Crystal record: RuIrAgMo (P3m1)

RuIrAgMo was modelled from RuIrAgCu (P3m1; itself made from RuIr by substitution) by replacing Cu by Mo.

We optimised the atoms and lattice with plane-wave PBEsol, keeping the symmetry. For comparison we relaxed it with the machine-learned potential PET-MAD-S 1.6.

Computing times, on virtual CPUs of a shared Intel Xeon (Granite Rapids) server
Method | k-points | One run
PBEsol | 17×17×5 | 1.7 min on 1 CPU
r2SCAN | 17×17×5 | 68 s on 1 CPU
PET-MAD-S 1.6 | n/a | under 1 s on 1 CPU
One run is the wall time to compute the 4-atom cell from scratch, at fixed geometry with those k-points, plus any analysis of its bands, orbitals and charges, which differs between methods.

The plasma energy is the unscreened one, from the bands' slopes on the Fermi surface, which was sampled on a fine grid of its own, and not on the k-mesh. It is not the plasmon's energy, which is shifted by transitions between bands. Among metals that have been measured, Drude fits to optical data mostly come within 10% of such values for simple and noble metals. They are up to about 40% lower for transition metals and their compounds, and lower still for strongly correlated ones. The mean over directions is a root mean square, and can be far from the value in any one direction: here the values in the basal plane and along c differ by a factor of up to 1.6. Spin-orbit coupling can matter with Ir: in tests on metals with 5d elements, it lowered the plasma energy by 5% typically and 17% at most. The resistivity is only the part that phonons cause in a perfect, ordered crystal, by the Boltzmann equation with harmonic phonons and no thermal expansion. In tests, half of 39 compounds measured 1.2 to 2 times PBEsol's, in part from their defects. A third measured more, carbides often several times as much, and a few somewhat less. Spin-orbit coupling is left out, and can matter with Ir: in tests with Ta, W, Re, Ir and Pt, leaving it out put the resistivity 4 to 36% low. The mean over directions is the inverse of the mean conductivity, and is near a polycrystal's value.

The crystal is trigonal (P3m1). Its primitive cell in POSCAR format:
RuIrAgMo
1.0
2.7381 0 0
-1.3691 2.3713 0
0 0 9.0942
Mo Ru Ag Ir
1 1 1 1
Direct
0.3333 0.6667 0.2323
0 0 0.0002
0 0 0.5011
0.3333 0.6667 0.7664

Formation energy (eV/atom): PBEsol gives 0.166, PET-MAD-S 1.6 gives 0.195
Volume per atom (Å³): PBEsol gives 14.76, PET-MAD-S 1.6 gives 14.98
Resistivity from phonons at 300 K (mean over directions), in μΩ cm: PBEsol gives 15.0
Drude plasma energy (mean over directions), in eV: PBEsol gives 6.12

It has no band gap in PBEsol, and the states at the Fermi level are mainly Mo d, Ir d and Ru d.

At 0 K, PBEsol finds no imaginary vibration in a supercell of 128 atoms. In PBEsol it is unstable against its elements.